Crystal record: SnGe2S6 (C2/c)

SnGe2S6 was derived from SnGe2Se6 (C2/c) by replacing Se by S.

The geometry is from r2SCAN (our DFT code, 500 eV cutoff) under symmetry constraints. Single-point runs followed with G0W0@r2SCAN (VASP). Values from PBEsol (our DFT code) follow a separate relaxation.

Computing times, on virtual CPUs of a shared AMD EPYC server
Method | k-points | One run
r2SCAN (our DFT code) | 2×2×4 | 60 s on 1 CPU
PBEsol (our DFT code) | 2×2×4 | 37 s on 1 CPU
OFR2 (VASP) | 2×2×4 | not given
GLLB-SC (GPAW) | 2×2×4 | not given
HSE12 (VASP) | 1×1×2 | not given
HSE06 (VASP) | 1×1×2 | not given
G0W0@r2SCAN (VASP) | 2×2×2 | not given
evGW0@r2SCAN (VASP) | 2×2×2 | not given
One run is the wall time to compute the 18-atom cell from scratch, at fixed geometry with those k-points, plus any analysis of its bands, orbitals and charges, which differs between methods.

The G0W0@r2SCAN gap is rough, as its basis and k-mesh aren't fully converged. The formation energy's elemental references include the S8 molecule.

Band gap (eV): r2SCAN gives 2.17, G0W0@r2SCAN gives 3.27, PBEsol gives 1.68
Formation energy (eV/atom): r2SCAN gives −0.393, PBEsol gives −0.309
Volume per atom (Å³): r2SCAN gives 25.31, PBEsol gives 24.30
Mean static permittivity: r2SCAN gives 8.9, PBEsol gives 10.5
Bulk modulus (GPa): PBEsol gives 20
Harmonic-mean electron mass (m_e): r2SCAN gives 0.493, PBEsol gives 0.381

In r2SCAN the gap is indirect; the valence edge is mainly S p; the conduction edge is mainly S p and Sn s. The self-consistent evGW0@r2SCAN in the program VASP gives a band gap of 3.46 eV.

At 0 K, r2SCAN finds no imaginary vibration at the zone centre.

{"space_group": "C2/c (No. 15)", "abc_angstrom": [12.995, 12.994, 5.999], "angles": [90, 115.94, 90], "sites": [["Ge", "8f", 0.2882, 0.0802, 0.1682], ["S", "8f", 0.1064, 0.0884, 0.0976], ["S", "8f", 0.1248, 0.7166, 0.1007], ["S", "8f", 0.1531, 0.4305, 0.1267], ["Sn", "4e", 0, 0.2028, 0.75]]}

Sn has 4 S at 2.41 to 2.44 Å; Ge has 4 S at 2.21 to 2.25 Å.